Relaxed structures: Co3Si

The crystal structure of Co3Si was changed from P63/mmc to Pmmn or Cmcm. The composition was held, and the atoms and the lattice relaxed within each structure's symmetry.

Co3Si (P63/mmc), spin-polarized, relaxed in r2SCAN (VASP):
{"group": "P6_3/mmc", "cell": {"a": 4.91, "c": 4.055}, "sites": [["Co", "6h", 0.1689, 0.3378, 0.75], ["Si", "2c", "1/3", "2/3", 0.25]]}

Co3Si (Pmmn), spin-polarized, relaxed in r2SCAN (VASP):
{"group": "Pmmn", "origin": 2, "cell": {"a": 4.006, "b": 4.876, "c": 4.318}, "sites": [["Co", "2a", 0.25, 0.25, 0.1513], ["Co", "4e", 0.25, 0.0022, 0.6564], ["Si", "2b", 0.25, 0.75, 0.1625]]}

Co3Si (Pmmn), spin-polarized, relaxed in PBEsol (Quantum ESPRESSO):
{"group": "Pmmn", "origin": 2, "cell": {"a": 3.961, "b": 4.927, "c": 4.223}, "sites": [["Co", "2a", 0.25, 0.25, 0.1645], ["Co", "4e", 0.25, 0.0008, 0.6678], ["Si", "2b", 0.25, 0.75, 0.1721]]}

Co3Si (Cmcm), spin-polarized, relaxed in r2SCAN (VASP):
{"group": "Cmcm", "cell": {"a": 6.197, "b": 7.348, "c": 3.683}, "sites": [["Co", "4c", 0, 0.101, 0.75], ["Co", "8g", 0.2184, 0.3803, 0.75], ["Si", "4c", 0, 0.3386, 0.25]]}
